Crystal record: Mn4Ta2O9 (P-3c1)

The starting structure is Materials Project mp-17993.

VASP relaxed the atoms and the lattice in PBE+U, with PBE PAW potentials (O, Mn_pv, Ta_pv), a 520 eV cutoff, Gaussian smearing of 0.05 eV, U = 3.9 eV on Mn d and 5×5×2 k-points along the computed cell's own vectors. r2SCAN was run once at that geometry, with no U, from the same starting spins. The spins are collinear and spin–orbit coupling is left out, so no moment has an orbital part. An atom's moment is the part within a sphere round it, so the atoms' moments needn't add up to the cell's. In a test, such moments on V to Ni lay typically 0.2 to 0.4 μB from measured ordered moments. In a test, a search of spin orders like the one below ended with antiparallel spins for three in four known antiferromagnets, and with parallel ones for seven in eight ferromagnets.

Computing times, on virtual CPUs of a shared Intel Xeon server
Method | k-points | Work | Runs | Total CPU time
PBE+U (VASP) | 5×5×2 | 1 cell of 30 atoms, relaxed | 6 | 3.2 h
r2SCAN (VASP) | 5×5×2 | 1 cell of 30 atoms, fixed geometry | 1 | 62 min
A total includes any relaxation, mostly from another method's geometry, and further runs for band edges, spin states, other properties or references, whose cells and meshes can differ.

The PBE+U formation energy is against the pure elements, each relaxed by the same method but with no U on Mn. It includes the fitted corrections of Wang et al. (2021) that the Materials Project uses: −0.687 eV for each O and −1.668 eV for each Mn. In a test on known compounds, such values lay typically 0.05 eV per atom from measured enthalpies, and over 0.18 in one case of ten. It doesn't show whether the crystal is stable against other compounds.

Property | Method and value
Net spin moment of the 30-atom cell | PBE+U gives 0.00 μB, r2SCAN gives 0.00 μB
Formation energy | PBE+U gives −2.684 eV/atom
Volume | PBE+U gives 12.14 Å³ per atom

In PBE+U the state given has antiparallel spins that cancel, and a gap at the computed k-points. Its spins started with sizes of 5 μB on Mn. The crystal was first relaxed from a start with parallel spins, and two other patterns of signs were then tried at that geometry. The lower lay 35 meV per atom of Mn below the first state, so it was relaxed in its turn and is the one given. The first had parallel spins, with a net moment of 40.00 μB for this cell. An order that wasn't tried may lie lower. The relaxation kept the symmetry of the atoms and their starting spins. Any distortions of under 0.02 Å were then averaged out.

The crystal is trigonal (P-3c1). Its 30-atom cell in fractional coordinates:
a, b, c = 5.382, 5.382, 14.519 Å; α, β, γ = 90°, 90°, 120°
O 0.2764 0 0.25
O 0 0.2764 0.25
O 0.7236 0.7236 0.25
O 0.7236 0 0.75
O 0 0.7236 0.75
O 0.2764 0.2764 0.75
O 0.6935 0.6657 0.5862
O 0.3343 0.0277 0.5862
O 0.9723 0.3065 0.5862
O 0.0277 0.3343 0.9138
O 0.3065 0.9723 0.9138
O 0.6657 0.6935 0.9138
O 0.3065 0.3343 0.4138
O 0.6657 0.9723 0.4138
O 0.0277 0.6935 0.4138
O 0.9723 0.6657 0.0862
O 0.6935 0.0277 0.0862
O 0.3343 0.3065 0.0862
Mn 0.6667 0.3333 0.4817
Mn 0.6667 0.3333 0.9817
Mn 0.6667 0.3333 0.6953
Mn 0.6667 0.3333 0.1953
Mn 0.3333 0.6667 0.0183
Mn 0.3333 0.6667 0.5183
Mn 0.3333 0.6667 0.8047
Mn 0.3333 0.6667 0.3047
Ta 0 0 0.3563
Ta 0 0 0.1437
Ta 0 0 0.6437
Ta 0 0 0.8563

Spin moments in μB, in the same order of atoms:
PBE+U: 0.00 0.00 0.00 0.00 0.00 0.00 0.02 0.02 0.02 −0.02 −0.02 −0.02 −0.02 −0.02 −0.02 0.02 0.02 0.02 4.61 4.61 4.59 4.59 −4.61 −4.61 −4.59 −4.59 0.02 −0.02 −0.02 0.02
r2SCAN: 0.00 0.00 0.00 0.00 0.00 0.00 0.02 0.02 0.02 −0.02 −0.02 −0.02 −0.02 −0.02 −0.02 0.02 0.02 0.02 4.52 4.52 4.50 4.50 −4.52 −4.52 −4.50 −4.50 0.03 −0.03 −0.03 0.03

The measured lattice constant a is 5.3308 Å at 295 K (Jana et al., 2026; the middle of 3 reports), while PBE+U gives 5.382 Å. The measured lattice constant c is 14.3388 Å at 295 K (Jana et al., 2026; the middle of 3 reports), while PBE+U gives 14.519 Å. The measured ordered moment of Mn is 4.8 μB at 1 K (Panja et al., 2021; it includes the orbital moment), while PBE+U gives 4.61 μB. The measured magnetic order is antiferromagnetic at 1 K (Panja et al., 2021).